Relaxed structures: MgFe2Pd9

One point defect at a time was put into MgFe2Pd9: Pd-on-Mg antisite; Pd vacancy (site 1 of 4). The perfect cell has 48 atoms. Its lattice was held, and the atoms relaxed.

A neutral Pd-on-Mg antisite in MgFe2Pd9 (P4/mmm), 48-atom cell, spin-polarized, relaxed in r2SCAN:
{"group": "I4/mmm", "cell": {"a": 7.764, "c": 23.311}, "sites": [["Fe", "4e", 0, 0, 0.1668], ["Fe", "4e", 0, 0, 0.3333], ["Fe", "8g", 0, 0.5, 0.1658], ["Mg", "2b", 0, 0, 0.5], ["Mg", "4c", 0, 0.5, 0], ["Pd", "2a", 0, 0, 0], ["Pd", "8h", 0.2494, 0.2494, 0], ["Pd", "16m", 0.2498, 0.2498, 0.1683], ["Pd", "16n", 0, 0.2496, 0.4134], ["Pd", "16n", 0, 0.25, 0.2502], ["Pd", "16n", 0, 0.2502, 0.0867]]}

A neutral Pd-on-Mg antisite in MgFe2Pd9 (P4/mmm), 48-atom cell, spin-polarized, relaxed in PBEsol:
{"group": "I4/mmm", "cell": {"a": 7.7, "c": 23.117}, "sites": [["Fe", "4e", 0, 0, 0.167], ["Fe", "4e", 0, 0, 0.3333], ["Fe", "8g", 0, 0.5, 0.166], ["Mg", "2b", 0, 0, 0.5], ["Mg", "4c", 0, 0.5, 0], ["Pd", "2a", 0, 0, 0], ["Pd", "8h", 0.2492, 0.2492, 0], ["Pd", "16m", 0.2494, 0.2494, 0.1684], ["Pd", "16n", 0, 0.2497, 0.4131], ["Pd", "16n", 0, 0.2498, 0.0867], ["Pd", "16n", 0, 0.25, 0.2503]]}

A neutral Pd vacancy (site 1 of 4) in MgFe2Pd9 (P4/mmm), 48-atom cell, spin-polarized, relaxed in r2SCAN:
{"group": "I4/mmm", "cell": {"a": 7.764, "c": 23.311}, "sites": [["Fe", "16m", 0.2495, 0.2495, 0.1661], ["Mg", "8h", 0.2436, 0.2436, 0.5], ["Pd", "2a", 0, 0, 0], ["Pd", "4c", 0, 0.5, 0], ["Pd", "4e", 0, 0, 0.168], ["Pd", "4e", 0, 0, 0.3318], ["Pd", "8g", 0, 0.5, 0.1681], ["Pd", "16n", 0, 0.2485, 0.4134], ["Pd", "16n", 0, 0.2502, 0.2499], ["Pd", "16n", 0, 0.2505, 0.0862]]}

A neutral Pd vacancy (site 1 of 4) in MgFe2Pd9 (P4/mmm), 48-atom cell, spin-polarized, relaxed in PBEsol:
{"group": "I4/mmm", "cell": {"a": 7.7, "c": 23.117}, "sites": [["Fe", "16m", 0.2495, 0.2495, 0.1664], ["Mg", "8h", 0.2419, 0.2419, 0.5], ["Pd", "2a", 0, 0, 0], ["Pd", "4c", 0, 0.5, 0], ["Pd", "4e", 0, 0, 0.168], ["Pd", "4e", 0, 0, 0.3315], ["Pd", "8g", 0, 0.5, 0.1684], ["Pd", "16n", 0, 0.2487, 0.4127], ["Pd", "16n", 0, 0.2501, 0.2498], ["Pd", "16n", 0, 0.2505, 0.0863]]}
